Relaxed structures: AuCuIn2Bi4

In AuCuIn2Bi4, every Au atom was replaced by Ni, Pd or Ag. Each began in the structure of AuCuIn2Bi4, and the atoms and the lattice relaxed within its symmetry.

NiCuIn2Bi4 (P3m1), relaxed in PBEsol (VASP):
{"group": "P3m1", "cell": {"a": 4.351, "c": 12.219}, "sites": [["Bi", "1b", "1/3", "2/3", 0.0668], ["Bi", "1b", "1/3", "2/3", 0.677], ["Bi", "1c", "2/3", "1/3", 0.366], ["Bi", "1c", "2/3", "1/3", 0.8838], ["Cu", "1a", 0, 0, 0.7747], ["In", "1a", 0, 0, 0.2222], ["In", "1a", 0, 0, 0.5207], ["Ni", "1a", 0, 0, 0.9888]]}

PdCuIn2Bi4 (P3m1), relaxed in PBEsol (VASP):
{"group": "P3m1", "cell": {"a": 4.469, "c": 12.011}, "sites": [["Bi", "1b", "1/3", "2/3", 0.075], ["Bi", "1b", "1/3", "2/3", 0.6756], ["Bi", "1c", "2/3", "1/3", 0.3727], ["Bi", "1c", "2/3", "1/3", 0.8766], ["Cu", "1a", 0, 0, 0.762], ["In", "1a", 0, 0, 0.2305], ["In", "1a", 0, 0, 0.5211], ["Pd", "1a", 0, 0, 0.9865]]}

AgCuIn2Bi4 (P3m1), relaxed in PBEsol (VASP):
{"group": "P3m1", "cell": {"a": 4.494, "c": 12.217}, "sites": [["Ag", "1a", 0, 0, 0.9812], ["Bi", "1b", "1/3", "2/3", 0.0858], ["Bi", "1b", "1/3", "2/3", 0.6742], ["Bi", "1c", "2/3", "1/3", 0.3826], ["Bi", "1c", "2/3", "1/3", 0.8636], ["Cu", "1a", 0, 0, 0.7563], ["In", "1a", 0, 0, 0.2362], ["In", "1a", 0, 0, 0.52]]}

NiCuIn2Bi4 (P3m1), held on the lattice of AuCuIn2Bi4, relaxed in r2SCAN (VASP):
{"group": "P3m1", "cell": {"a": 4.528, "c": 12.391}, "sites": [["Bi", "1b", "1/3", "2/3", 0.0621], ["Bi", "1b", "1/3", "2/3", 0.6804], ["Bi", "1c", "2/3", "1/3", 0.362], ["Bi", "1c", "2/3", "1/3", 0.8858], ["Cu", "1a", 0, 0, 0.7739], ["In", "1a", 0, 0, 0.2234], ["In", "1a", 0, 0, 0.5213], ["Ni", "1a", 0, 0, 0.9911]]}

NiCuIn2Bi4 (P3m1), held on the lattice of AuCuIn2Bi4, relaxed in PBEsol (VASP):
{"group": "P3m1", "cell": {"a": 4.509, "c": 12.169}, "sites": [["Bi", "1b", "1/3", "2/3", 0.0623], ["Bi", "1b", "1/3", "2/3", 0.681], ["Bi", "1c", "2/3", "1/3", 0.3651], ["Bi", "1c", "2/3", "1/3", 0.8842], ["Cu", "1a", 0, 0, 0.7737], ["In", "1a", 0, 0, 0.2221], ["In", "1a", 0, 0, 0.5211], ["Ni", "1a", 0, 0, 0.9906]]}
